Crystal record: Sc2BiSe (Pmmn)

Sc2BiSe was derived from Sc2AsSe (Pmmn) by replacing As by Bi.

Method
r2SCAN: meta-GGA DFT (our DFT code), gave the structure
HSE06: hybrid DFT (our DFT code), relaxed for itself
PBEsol: plane-wave DFT (our DFT code), relaxed for itself
PET-MAD-S 1.6: machine-learned potential, relaxed for itself

Computing times, on virtual CPUs of a shared AMD EPYC server
Method | k-points | One run
r2SCAN (our DFT code) | 10×7×5 | 82 s on 1 CPU
PBEsol (our DFT code) | 10×7×5 | 45 s on 1 CPU
TPSS (VASP) | 10×7×5 | not given
HSE06 (our DFT code) | 8×6×4 | 2.2 min on 6 CPUs
PET-MAD-S 1.6 | n/a | under 1 s on 1 CPU
One run is the wall time to compute the 8-atom cell from scratch, at fixed geometry with those k-points, plus any analysis of its bands, orbitals and charges, which differs between methods.

HSE06 tends to make a metal's bands too wide and its moments too large, so a GGA is often nearer to measurement. The density of states is a broadened average over interpolated bands, and can be 20% or more from the value at the Fermi level itself.

Structure
The crystal is orthorhombic, Pmmn (No. 59, origin choice 1), with a = 4.018 Å, b = 5.774 Å, c = 8.171 Å. Its sites are Sc 2a (0, 0, 0.151), 2a (0, 0, 0.611); Bi 2b (0, 1/2, 0.122); Se 2b (1/2, 0, 0.382).

Properties
Property | r2SCAN | HSE06 | PBEsol | PET-MAD-S 1.6
Formation energy (eV/atom) | −1.299 | −1.269 | −1.173 | −1.304
Volume per atom (Å³) | 23.70 | 23.43 | 22.85 | 23.60
Bulk modulus (GPa) | 73 | 75 | 75 | 66
Density of states at E_F (states/eV per atom) | 0.48 | 0.34 | 0.48 | n/a
Shear modulus (GPa) | 44 | 44 | 41 | 37
Debye temperature from elasticity (K) | 295 | 296 | 285 | 271
Highest phonon at Γ (cm⁻¹) | n/a | 245 | 243 | 240

It has no band gap in r2SCAN, and the states at the Fermi level are mainly Sc d. It has none in HSE06 either.

Stability
At 0 K, PBEsol finds no imaginary vibration at the zone centre.